Relaxed structures: CsK4H5

Films of CsK4H5 were cut with (010), (100) or (110) faces. Each has the bulk's composition, and bare surfaces. Indices refer to the conventional cell of the ordered crystal (C2/m). The in-plane lattice was held at the bulk's, and all atoms relaxed.

CsK4H5 (C2/m), relaxed in PBEsol:
{"group": "C2/m", "cell": {"a": 13.473, "b": 4.045, "c": 10.004, "beta": 119.33}, "sites": [["Cs", "2a", 0, 0, 0], ["H", "2c", 0, 0, 0.5], ["H", "4i", 0.1091, 0.5, 0.8864], ["H", "4i", 0.2064, 0, 0.314], ["K", "4i", 0.1005, 0.5, 0.4066], ["K", "4i", 0.1982, 0, 0.7938]]}

CsK4H5 (C2/m), relaxed in r2SCAN+SOC:
{"group": "C2/m", "cell": {"a": 13.625, "b": 4.09, "c": 10.127, "beta": 119.37}, "sites": [["Cs", "2a", 0, 0, 0], ["H", "2c", 0, 0, 0.5], ["H", "4i", 0.1097, 0.5, 0.8854], ["H", "4i", 0.2065, 0, 0.3147], ["K", "4i", 0.1003, 0.5, 0.4068], ["K", "4i", 0.1984, 0, 0.7934]]}

The (010) surface of CsK4H5 (C2/m), 8.1 Å film, relaxed in HSE06:
40
Lattice="12.4149 -0.0053 0 -2.8324 9.7551 0 0 0 19.0679" pbc="T T F"
Cs 4.791 4.875 6.178
H 6.207 -0.003 6.605
K 3.458 0.895 6.612
H 0.703 2.103 6.557
H 8.88 7.647 6.557
K 6.125 8.854 6.612
K 10.309 2.977 6.684
K -0.726 6.773 6.684
H 7.694 3.826 6.755
H 1.888 5.924 6.755
H 4.067 2.784 8.313
H 5.515 6.966 8.313
H 9.544 1.017 8.38
K 6.892 1.9 8.423
K 1.345 3.924 8.44
K 8.237 5.826 8.44
K 2.69 7.849 8.423
H 0.038 8.733 8.38
H -1.416 4.878 8.481
Cs 0 0 8.564
Cs 4.791 4.875 10.503
H 6.207 -0.003 10.587
K 3.446 0.951 10.628
K 10.314 2.969 10.645
K -0.731 6.781 10.645
K 6.136 8.798 10.628
H 7.662 3.852 10.688
H 1.92 5.897 10.688
H 0.724 2.091 10.755
H 8.859 7.659 10.755
H 9.512 1.043 12.313
H 0.07 8.706 12.313
K 6.897 1.893 12.384
K 2.685 7.857 12.384
H 4.088 2.772 12.511
K 1.333 3.979 12.456
H -1.416 4.878 12.462
K 8.249 5.77 12.456
H 5.494 6.978 12.511
Cs 0 0 12.89

The (010) surface of CsK4H5 (C2/m), 8.1 Å film, relaxed in PBEsol:
40
Lattice="12.2294 0.0003 0 -2.7857 9.6086 0 0 0 19.0679" pbc="T T F"
Cs 4.722 4.804 6.234
H 6.115 0 6.643
K 3.395 0.879 6.627
H 0.693 2.063 6.604
H 8.751 7.546 6.604
K 6.048 8.73 6.627
K 10.16 2.934 6.707
K -0.716 6.675 6.707
H 7.573 3.778 6.807
H 1.871 5.831 6.807
H 4.003 2.739 8.326
H 5.441 6.87 8.326
H 9.405 1.008 8.403
H 0.039 8.601 8.403
K 6.785 1.876 8.458
K 1.329 3.861 8.479
H -1.393 4.804 8.497
K 8.115 5.748 8.479
K 2.659 7.733 8.458
Cs 0 0 8.611
Cs 4.722 4.804 10.457
H 6.115 0 10.571
K 3.393 0.943 10.589
K 10.167 2.929 10.609
K -0.723 6.68 10.609
K 6.051 8.665 10.589
H 0.719 2.066 10.741
H 7.546 3.797 10.665
H 1.897 5.812 10.665
H 8.724 7.543 10.741
H 9.378 1.026 12.261
H 0.066 8.582 12.261
K 6.792 1.87 12.361
K 1.326 3.925 12.441
H -1.393 4.804 12.425
K 8.117 5.684 12.441
K 2.652 7.738 12.361
H 4.029 2.742 12.464
H 5.415 6.867 12.464
Cs 0 0 12.834

The (010) surface of CsK4H5 (C2/m), 8.1 Å film, relaxed in r2SCAN:
40
Lattice="12.3647 -0.0032 0 -2.8193 9.7279 0 0 0 19.0679" pbc="T T F"
Cs 4.773 4.862 6.173
H 6.182 -0.002 6.6
K 3.433 0.882 6.597
H 0.705 2.096 6.553
H 8.841 7.629 6.553
K 6.112 8.842 6.597
K 10.273 2.97 6.68
K -0.728 6.755 6.68
H 7.663 3.816 6.77
H 1.882 5.908 6.77
H 4.04 2.752 8.323
H 5.505 6.972 8.323
H 9.502 1.023 8.399
K 6.858 1.896 8.448
K 2.687 7.829 8.448
H 0.044 8.701 8.399
K 1.344 3.911 8.467
H -1.41 4.864 8.492
K 8.202 5.814 8.467
Cs 0 0 8.603
Cs 4.773 4.862 10.464
H 6.182 -0.002 10.576
K 3.429 0.951 10.601
K 10.279 2.964 10.62
K -0.734 6.761 10.62
K 6.116 8.774 10.601
H 0.732 2.11 10.745
H 7.635 3.836 10.669
H 1.91 5.889 10.669
H 8.813 7.615 10.745
H 9.474 1.043 12.298
H 0.071 8.682 12.298
K 6.864 1.889 12.388
K 2.681 7.836 12.388
H 4.068 2.766 12.515
K 1.34 3.98 12.471
H -1.41 4.864 12.468
K 8.206 5.745 12.471
H 5.477 6.958 12.515
Cs 0 0 12.895

The (010) surface of CsK4H5 (C2/m), 8.1 Å film, relaxed in r2SCAN+SOC:
40
Lattice="12.3644 -0.0015 0 -2.8179 9.725 0 0 0 19.0679" pbc="T T F"
Cs 4.773 4.862 6.173
H 6.182 -0.001 6.601
K 3.434 0.883 6.597
H 0.706 2.095 6.553
H 8.841 7.628 6.553
K 6.112 8.841 6.597
K 10.274 2.971 6.68
K -0.727 6.753 6.68
H 7.663 3.816 6.77
H 1.883 5.907 6.77
H 4.041 2.753 8.324
H 5.505 6.971 8.324
H 9.502 1.024 8.399
K 6.859 1.896 8.448
K 2.688 7.827 8.448
H 0.044 8.699 8.399
K 1.344 3.91 8.467
H -1.409 4.862 8.491
K 8.202 5.813 8.467
Cs 0 0 8.602
Cs 4.773 4.862 10.466
H 6.182 -0.001 10.577
K 3.429 0.951 10.601
K 10.279 2.964 10.619
K -0.733 6.76 10.619
K 6.118 8.772 10.601
H 0.732 2.109 10.744
H 7.636 3.836 10.669
H 1.911 5.888 10.669
H 8.814 7.614 10.744
H 9.474 1.044 12.298
H 0.072 8.679 12.298
K 6.864 1.89 12.388
K 2.682 7.834 12.388
H 4.067 2.766 12.515
K 1.339 3.979 12.47
H -1.409 4.862 12.467
K 8.207 5.745 12.47
H 5.479 6.957 12.515
Cs 0 0 12.894

The (100) surface of CsK4H5 (C2/m), 11.7 Å film, relaxed in HSE06:
20
Lattice="10.1579 0 0 0 4.1058 0 0 0 23.7202" pbc="T T F"
H 6.907 2.053 6.609
K 9.569 2.053 6.772
H 0.981 0 7.521
K 6.893 0 8.151
Cs 3.27 2.053 8.362
H 8.525 2.053 9.365
H 5.014 0 10.062
K 10.125 0 10.24
H 1.718 2.053 11.128
K 6.697 2.053 11.453
K 3.353 0 12.268
H 8.333 0 12.592
K 10.084 2.053 13.48
H 5.036 2.053 13.659
H 1.525 0 14.355
Cs 6.781 0 15.358
K 3.158 2.053 15.57
H 9.07 2.053 16.199
K 0.482 0 16.948
H 3.144 0 17.112

The (100) surface of CsK4H5 (C2/m), 11.7 Å film, relaxed in PBEsol:
20
Lattice="10.0042 0 0 0 4.0453 0 0 0 23.7202" pbc="T T F"
H 6.841 2.023 6.632
K 9.452 2.023 6.815
H 0.985 0 7.616
K 6.782 0 8.166
Cs 3.207 2.023 8.441
H 8.389 2.023 9.369
H 4.933 0 10.085
K 9.966 0 10.26
H 1.697 2.023 11.152
K 6.588 2.023 11.434
K 3.311 0 12.286
H 8.202 0 12.568
K 9.936 2.023 13.46
H 4.965 2.023 13.635
H 1.509 0 14.351
Cs 6.691 0 15.279
K 3.117 2.023 15.554
H 8.914 2.023 16.104
K 0.446 0 16.906
H 3.058 0 17.088

The (100) surface of CsK4H5 (C2/m), 11.7 Å film, relaxed in r2SCAN:
20
Lattice="10.1282 0 0 0 4.0905 0 0 0 23.7202" pbc="T T F"
H 6.812 2.045 6.649
K 9.511 2.045 6.782
H 0.961 0 7.526
K 6.9 0 8.21
Cs 3.307 2.045 8.323
H 8.513 2.045 9.368
H 5.014 0 10.083
K 10.125 0 10.248
H 1.726 2.045 11.134
K 6.67 2.045 11.46
K 3.351 0 12.26
H 8.296 0 12.586
K 10.025 2.045 13.472
H 5.007 2.045 13.637
H 1.508 0 14.352
Cs 6.714 0 15.398
K 3.121 2.045 15.51
H 9.061 2.045 16.194
K 0.51 0 16.938
H 3.209 0 17.071

The (100) surface of CsK4H5 (C2/m), 11.7 Å film, relaxed in r2SCAN+SOC:
20
Lattice="10.125 0 0 0 4.0903 0 0 0 23.7202" pbc="T T F"
H 6.817 2.045 6.636
K 9.512 2.045 6.777
H 0.962 0 7.53
K 6.895 0 8.199
Cs 3.301 2.045 8.329
H 8.506 2.045 9.363
H 5.013 0 10.082
K 10.116 0 10.247
H 1.722 2.045 11.137
K 6.668 2.045 11.456
K 3.35 0 12.265
H 8.296 0 12.583
K 10.027 2.045 13.473
H 5.005 2.045 13.638
H 1.512 0 14.358
Cs 6.717 0 15.391
K 3.124 2.045 15.521
H 9.056 2.045 16.19
K 0.506 0 16.943
H 3.201 0 17.084

The (110) surface of CsK4H5 (C2/m), 11.5 Å film, relaxed in HSE06:
30
Lattice="7.1369 -0.0004 0 -2.3746 8.9728 0 0 0 23.7053" pbc="T T F"
H 1.638 0.832 6.566
K 3.509 5.288 6.781
Cs 5.95 0.802 7.48
K -0.095 7.539 7.528
H 4.668 3.326 7.648
H 1.25 5.256 8.009
H 4.687 6.886 8.599
K 2.37 2.391 8.684
H 1.092 8.752 9.539
K -1.084 4.437 9.593
H 0.197 1.931 10.261
K 2.419 6.354 10.341
H 3.523 3.952 11.112
K -1.223 8.288 11.119
Cs 4.776 1.255 11.853
H 0.02 5.742 11.853
K 1.264 3.195 12.586
H 3.654 7.531 12.593
H 2.218 0.58 13.445
K 4.758 5.129 13.364
K 1.124 7.046 14.113
H 6.085 2.73 14.166
K 0.045 0.119 15.022
H 2.49 4.597 15.106
H -1.209 6.228 15.696
H 2.509 8.157 16.057
Cs 3.602 1.708 16.225
K 0.136 3.944 16.178
K 3.668 6.194 16.924
H 0.777 1.678 17.139

The (110) surface of CsK4H5 (C2/m), 11.5 Å film, relaxed in PBEsol:
30
Lattice="7.0334 -0.0002 0 -2.34 8.8351 0 0 0 23.7053" pbc="T T F"
H 1.621 0.844 6.644
K 3.456 5.208 6.824
Cs 5.861 0.789 7.564
K -0.093 7.421 7.565
H 4.608 3.284 7.718
H 1.234 5.16 8.075
K 2.34 2.37 8.744
H 4.616 6.788 8.65
K -1.065 4.373 9.634
H 1.085 8.62 9.562
H 0.186 1.89 10.283
K 2.388 6.262 10.356
H 3.473 3.888 11.11
K -1.208 8.161 11.116
Cs 4.707 1.236 11.853
H 0.02 5.654 11.853
K 1.248 3.146 12.589
H 3.6 7.419 12.595
K 4.685 5.045 13.349
H 2.194 0.582 13.423
H 5.989 2.687 14.143
K 1.105 6.934 14.071
K 0.04 0.102 14.962
H 2.458 4.519 15.055
H -1.194 6.147 15.631
H 2.465 8.022 15.987
Cs 3.552 1.682 16.141
K 0.133 3.886 16.14
K 3.617 6.099 16.881
H 0.759 1.628 17.061

The (110) surface of CsK4H5 (C2/m), 11.5 Å film, relaxed in r2SCAN:
30
Lattice="7.1137 0.0042 0 -2.3612 8.9398 0 0 0 23.7053" pbc="T T F"
H 1.675 0.838 6.553
K 3.497 5.282 6.776
Cs 5.92 0.797 7.487
K -0.093 7.501 7.538
H 4.666 3.336 7.662
H 1.248 5.215 8.034
H 4.671 6.872 8.631
K 2.368 2.403 8.697
H 1.092 8.719 9.537
K -1.077 4.421 9.614
H 0.204 1.917 10.265
K 2.415 6.336 10.347
H 3.516 3.945 11.099
K -1.223 8.258 11.111
Cs 4.761 1.254 11.853
H 0.024 5.721 11.853
K 1.27 3.185 12.595
H 3.646 7.502 12.606
H 2.205 0.586 13.44
K 4.746 5.111 13.359
K 1.124 7.022 14.091
H 6.069 2.728 14.168
K 0.04 0.1 15.008
H 2.491 4.575 15.075
H -1.2 6.228 15.671
H 2.495 8.111 16.044
Cs 3.603 1.71 16.219
K 0.141 3.941 16.167
K 3.664 6.165 16.929
H 0.734 1.665 17.152

The (110) surface of CsK4H5 (C2/m), 11.5 Å film, relaxed in r2SCAN+SOC:
30
Lattice="7.1136 0.0034 0 -2.3622 8.9375 0 0 0 23.7053" pbc="T T F"
H 1.671 0.835 6.553
K 3.497 5.281 6.776
Cs 5.918 0.795 7.488
K -0.095 7.498 7.539
H 4.665 3.334 7.66
H 1.247 5.212 8.034
H 4.67 6.868 8.632
K 2.366 2.401 8.696
H 1.091 8.716 9.537
K -1.078 4.418 9.614
H 0.203 1.917 10.265
K 2.414 6.333 10.347
H 3.515 3.943 11.099
K -1.224 8.256 11.11
Cs 4.761 1.253 11.853
H 0.023 5.72 11.853
K 1.27 3.183 12.595
H 3.644 7.5 12.606
H 2.205 0.586 13.44
K 4.746 5.11 13.359
K 1.124 7.021 14.091
H 6.069 2.727 14.168
K 0.042 0.101 15.009
H 2.49 4.575 15.073
H -1.201 6.228 15.672
H 2.495 8.109 16.045
Cs 3.604 1.711 16.217
K 0.141 3.942 16.167
K 3.663 6.162 16.929
H 0.738 1.667 17.152
